Computed properties of Sr3IrC3P2N (Pm)

Sr3IrC3P2N was modelled from Sr3CoC3N3 (P63/m) by replacing 66.7% of the N by P in an ordered pattern, then replacing Co by Ir.

Our DFT code relaxed the cell in HSE06, with our DFT code's soft PAW datasets, plane waves to 420 eV, Gaussian smearing of 0.02 eV. A copy was also relaxed with r2SCAN (our DFT code).

Computing times, on virtual CPUs of a shared AMD EPYC server
Method | k-points | One run
HSE06 (our DFT code) | 3×3×4 | 1.8 min on 4 CPUs
HSE06 (VASP) | 2×2×3 | not given
r2SCAN (our DFT code) | 3×3×4 | 2.2 min on 1 CPU
LAK (VASP) | 3×3×4 | not given
mTASK (VASP) | 3×3×4 | not given
SCAN0 (VASP) | 2×2×2 | not given
One run is the wall time to compute the 20-atom cell from scratch, at fixed geometry with those k-points, plus any analysis of its bands, orbitals and charges, which differs between methods. Semilocal runs correct the energies, forces and stresses of HSE06 (VASP) for a coarse k-mesh, and a single run's time leaves them out.

Spin-orbit coupling is left out of the properties listed below, though the crystal holds Ir. The formation energy's elemental references include diamond-cubic C and orthorhombic P.

The crystal is monoclinic (Pm). Its primitive cell in extended XYZ format, in Å:
20
Lattice="9.2855 -0.2748 0 -4.8811 8.3837 0 0 0 5.6643" pbc="T T T"
C -2.013 5.659 1.416
C 6.403 2.209 4.248
C 3.423 1.198 4.248
C 0.721 7.339 1.416
C 0.622 3.929 1.416
C 3.965 4.382 4.248
N 6.077 5.194 1.416
N 6.082 0.064 1.416
P 7.961 1.611 4.248
P 2.218 0.048 4.248
P 1.043 2.297 1.416
P 3.562 6.017 4.248
Ir -0.116 5.62 1.416
Ir 4.596 2.632 4.248
Sr 3.32 0.464 1.416
Sr 0.919 7.769 4.248
Sr 1.296 3.368 4.248
Sr 3.5 4.806 1.416
Sr 7.186 2.406 1.416
Sr -2.554 5.419 4.248

Band gap (eV): HSE06 gives 0.59, r2SCAN gives 0.29
Formation energy (eV/atom): HSE06 gives −0.392, r2SCAN gives −0.522
Volume per atom (Å³): HSE06 gives 21.67, r2SCAN gives 21.69
Harmonic-mean electron mass (m_e): HSE06 gives 1.827

In HSE06 the gap is indirect; the conduction edge is mainly C p and P p. SCAN0 typically makes a semiconductor's gap 0.7 eV too wide. The hybrid SCAN0 in the program VASP disagrees on the band gap, giving 1.25 eV.

At 0 K, PBEsol in our DFT code finds no imaginary vibration at the zone centre, though the machine-learned potential SevenNet-l3i5 finds almost no stiffness against one strain.